Relaxed structures: Zn6S5Te

In Zn6S5Te, every Zn atom was replaced by Mg or Cd. Each began in the structure of Zn6S5Te, and the atoms and the lattice relaxed within its symmetry.

Zn6S5Te (Cm), relaxed in r2SCAN:
{"group": "Cm", "cell": {"a": 20.242, "b": 3.902, "c": 6.749, "beta": 109.37}, "sites": [["S", "2a", 0.1222, 0.5, 0.6176], ["S", "2a", 0.1225, 0, 0.1273], ["S", "2a", 0.2914, 0, 0.6227], ["S", "2a", 0.4606, 0.5, 0.6323], ["S", "2a", 0.4624, 0, 0.1259], ["Te", "2a", 0.2905, 0.5, 0.1246], ["Zn", "2a", 0.0013, 0, 0.0038], ["Zn", "2a", 0.1553, 0.5, 0.9865], ["Zn", "2a", 0.1662, 0, 0.502], ["Zn", "2a", 0.3377, 0.5, 0.5268], ["Zn", "2a", 0.3415, 0, 0.9829], ["Zn", "2a", 0.4983, 0, 0.4977]]}

Mg6S5Te (Cm), relaxed in r2SCAN:
{"group": "Cm", "cell": {"a": 21.267, "b": 4.099, "c": 7.09, "beta": 109.27}, "sites": [["Mg", "2a", 0.0015, 0, 0.0041], ["Mg", "2a", 0.1537, 0.5, 0.9848], ["Mg", "2a", 0.1664, 0, 0.5016], ["Mg", "2a", 0.3381, 0.5, 0.529], ["Mg", "2a", 0.3419, 0, 0.9821], ["Mg", "2a", 0.4986, 0, 0.4978], ["S", "2a", 0.1221, 0.5, 0.6163], ["S", "2a", 0.1224, 0, 0.1277], ["S", "2a", 0.2915, 0, 0.6221], ["S", "2a", 0.4611, 0.5, 0.6332], ["S", "2a", 0.463, 0, 0.1264], ["Te", "2a", 0.2897, 0.5, 0.1248]]}

Mg6S5Te (Cm), relaxed in PBEsol:
{"group": "Cm", "cell": {"a": 21.209, "b": 4.09, "c": 7.07, "beta": 109.25}, "sites": [["Mg", "2a", 0.0016, 0, 0.0045], ["Mg", "2a", 0.1533, 0.5, 0.9841], ["Mg", "2a", 0.1665, 0, 0.5021], ["Mg", "2a", 0.3383, 0.5, 0.5296], ["Mg", "2a", 0.342, 0, 0.9816], ["Mg", "2a", 0.4984, 0, 0.4978], ["S", "2a", 0.1219, 0.5, 0.6158], ["S", "2a", 0.1227, 0, 0.1284], ["S", "2a", 0.2913, 0, 0.6211], ["S", "2a", 0.4613, 0.5, 0.6336], ["S", "2a", 0.4632, 0, 0.1267], ["Te", "2a", 0.2895, 0.5, 0.1248]]}
